Crystal record: BeAl2SiN4 (I-42m)

The starting structure is a calculated one from the Alexandria database (agm004872395).

The geometry is from r2SCAN (our DFT code, 500 eV cutoff) under symmetry constraints. Single-point runs followed with the hybrid HSE06 (VASP) and RPA@r2SCAN (VASP). Values from PBEsol (our DFT code) follow a separate relaxation.

Computing times, on virtual CPUs of a shared AMD EPYC server
Method | k-points | One run
r2SCAN (our DFT code) | 9×9×9 | 40 s on 1 CPU
PBEsol (our DFT code) | 9×9×9 | 24 s on 1 CPU
mBJ (VASP) | 9×9×9 | not given
rMGGAC (VASP) | 9×9×9 | not given
HISS (our DFT code) | 5×5×5 | 34 s on 1 CPU
HSE06 (VASP) | 5×5×5 | not given
RPA@r2SCAN (VASP) | n/a | not given
One run is the wall time to compute the 8-atom cell from scratch, at fixed geometry with those k-points, plus any analysis of its bands, orbitals and charges, which differs between methods. The RPA's time for a cell covers about twenty starts of its program, on the primitive cell and several k-meshes, which count as one run.

The RPA's numerical error is about 5 meV per atom in a crystal with a clear gap and 15 in one without, or at times three times that, so it doesn't resolve smaller differences.

The crystal is tetragonal (I-42m). Its primitive cell in POSCAR format:
BeAl2SiN4
1.0
-2.1102 2.1102 4.223
2.1102 -2.1102 4.223
2.1102 2.1102 -4.223
Be N Al Si
1 4 2 1
Direct
0 0 0
0.1396 0.6265 0
0.3735 0.3735 0.513
0.6265 0.1396 0
0.8604 0.8604 0.487
0.25 0.75 0.5
0.75 0.25 0.5
0.5 0.5 0

Be has 4 N at 1.82 Å; Al has 4 N at 1.87 Å; Si has 4 N at 1.76 Å.

Property | Method and value
Band gap (eV) | r2SCAN gives 4.04, HSE06 gives 4.71, PBEsol gives 3.28
Formation energy (eV/atom) | r2SCAN gives −1.467, PBEsol gives −1.358, RPA@r2SCAN gives −1.428
Volume per atom (Å³) | r2SCAN gives 9.40, PBEsol gives 9.43
Mean static permittivity | r2SCAN gives 8.6, PBEsol gives 9.0
Bulk modulus (GPa) | PBEsol gives 210
Harmonic-mean electron mass (m_e) | r2SCAN gives 0.374, PBEsol gives 0.375
Mean electronic permittivity | r2SCAN gives 4.27, PBEsol gives 4.63
Shear modulus (GPa) | PBEsol gives 136
Debye temperature from elasticity (K) | PBEsol gives 1014

In r2SCAN the gap is direct; the valence edge is mainly N p. The cohesive energies that follow leave out zero-point motion and spin-orbit coupling. Auxiliary-field quantum Monte Carlo (AFQMC, in our DFT code with VASP) gives a cohesive energy of 5.81 ± 0.05 eV/atom at the r2SCAN geometry, while PBEsol gives 6.15, r2SCAN gives 5.82, Hartree-Fock gives 3.85 and the RPA on Hartree-Fock's orbitals gives 5.47.

At 0 K, r2SCAN finds no imaginary vibration at the zone centre.